Relaxed structures: SrMg2InGe

In SrMg2InGe, every Mg atom was replaced by Li, Sc, Zn or Cd. Each began in the structure of SrMg2InGe, and the atoms and the lattice relaxed within its symmetry.

SrMg2InGe (I4mm), relaxed in BEEF-vdW (VASP):
{"group": "I4mm", "cell": {"a": 4.609, "c": 12.433}, "sites": [["Ge", "2a", 0, 0, 0.392], ["In", "2a", 0, 0, 0.6141], ["Mg", "4b", 0, 0.5, 0.2633], ["Sr", "2a", 0, 0, 0.9988]]}

SrLi2InGe (I4mm), relaxed in PBEsol (GPAW):
{"group": "I4mm", "cell": {"a": 4.551, "c": 11.248}, "sites": [["Ge", "2a", 0, 0, 0.3855], ["In", "2a", 0, 0, 0.6176], ["Li", "4b", 0, 0.5, 0.2687], ["Sr", "2a", 0, 0, 0.9911]]}

SrLi2InGe (I4mm), relaxed in BEEF-vdW (VASP):
{"group": "I4mm", "cell": {"a": 4.619, "c": 11.444}, "sites": [["Ge", "2a", 0, 0, 0.3825], ["In", "2a", 0, 0, 0.6186], ["Li", "4b", 0, 0.5, 0.2703], ["Sr", "2a", 0, 0, 0.9897]]}

SrSc2InGe (I4mm), relaxed in PBEsol (GPAW):
{"group": "I4mm", "cell": {"a": 4.489, "c": 12.779}, "sites": [["Ge", "2a", 0, 0, 0.3929], ["In", "2a", 0, 0, 0.6097], ["Sc", "4b", 0, 0.5, 0.2655], ["Sr", "2a", 0, 0, 0.9979]]}

SrSc2InGe (I4mm), relaxed in BEEF-vdW (VASP):
{"group": "I4mm", "cell": {"a": 4.563, "c": 13.085}, "sites": [["Ge", "2a", 0, 0, 0.391], ["In", "2a", 0, 0, 0.6105], ["Sc", "4b", 0, 0.5, 0.2666], ["Sr", "2a", 0, 0, 0.9968]]}

SrZn2InGe (I4mm), relaxed in PBEsol (GPAW):
{"group": "I4mm", "cell": {"a": 4.357, "c": 11.288}, "sites": [["Ge", "2a", 0, 0, 0.3862], ["In", "2a", 0, 0, 0.6241], ["Sr", "2a", 0, 0, 0.9965], ["Zn", "4b", 0, 0.5, 0.2624]]}

SrZn2InGe (I4mm), relaxed in BEEF-vdW (VASP):
{"group": "I4mm", "cell": {"a": 4.494, "c": 11.657}, "sites": [["Ge", "2a", 0, 0, 0.3868], ["In", "2a", 0, 0, 0.6235], ["Sr", "2a", 0, 0, 0.9958], ["Zn", "4b", 0, 0.5, 0.2627]]}

SrCd2InGe (I4mm), relaxed in PBEsol (GPAW):
{"group": "I4mm", "cell": {"a": 4.541, "c": 11.921}, "sites": [["Cd", "4b", 0, 0.5, 0.2608], ["Ge", "2a", 0, 0, 0.3951], ["In", "2a", 0, 0, 0.6167], ["Sr", "2a", 0, 0, 0.9981]]}

SrCd2InGe (I4mm), relaxed in BEEF-vdW (VASP):
{"group": "I4mm", "cell": {"a": 4.693, "c": 12.413}, "sites": [["Cd", "4b", 0, 0.5, 0.2609], ["Ge", "2a", 0, 0, 0.397], ["In", "2a", 0, 0, 0.6157], ["Sr", "2a", 0, 0, 0.9969]]}

SrZn2InGe (I4mm), held on the lattice of SrMg2InGe, relaxed in r2SCAN (VASP):
{"group": "I4mm", "cell": {"a": 4.574, "c": 12.15}, "sites": [["Ge", "2a", 0, 0, 0.3862], ["In", "2a", 0, 0, 0.6269], ["Sr", "2a", 0, 0, 0.9927], ["Zn", "4b", 0, 0.5, 0.2628]]}

SrZn2InGe (I4mm), held on the lattice of SrMg2InGe, relaxed in PBEsol (GPAW):
{"group": "I4mm", "cell": {"a": 4.533, "c": 12.149}, "sites": [["Ge", "2a", 0, 0, 0.3866], ["In", "2a", 0, 0, 0.6271], ["Sr", "2a", 0, 0, 0.9913], ["Zn", "4b", 0, 0.5, 0.2633]]}

SrZn2InGe (I4mm), held on the lattice of SrMg2InGe, relaxed in BEEF-vdW (VASP):
{"group": "I4mm", "cell": {"a": 4.609, "c": 12.433}, "sites": [["Ge", "2a", 0, 0, 0.3888], ["In", "2a", 0, 0, 0.6254], ["Sr", "2a", 0, 0, 0.9897], ["Zn", "4b", 0, 0.5, 0.2638]]}
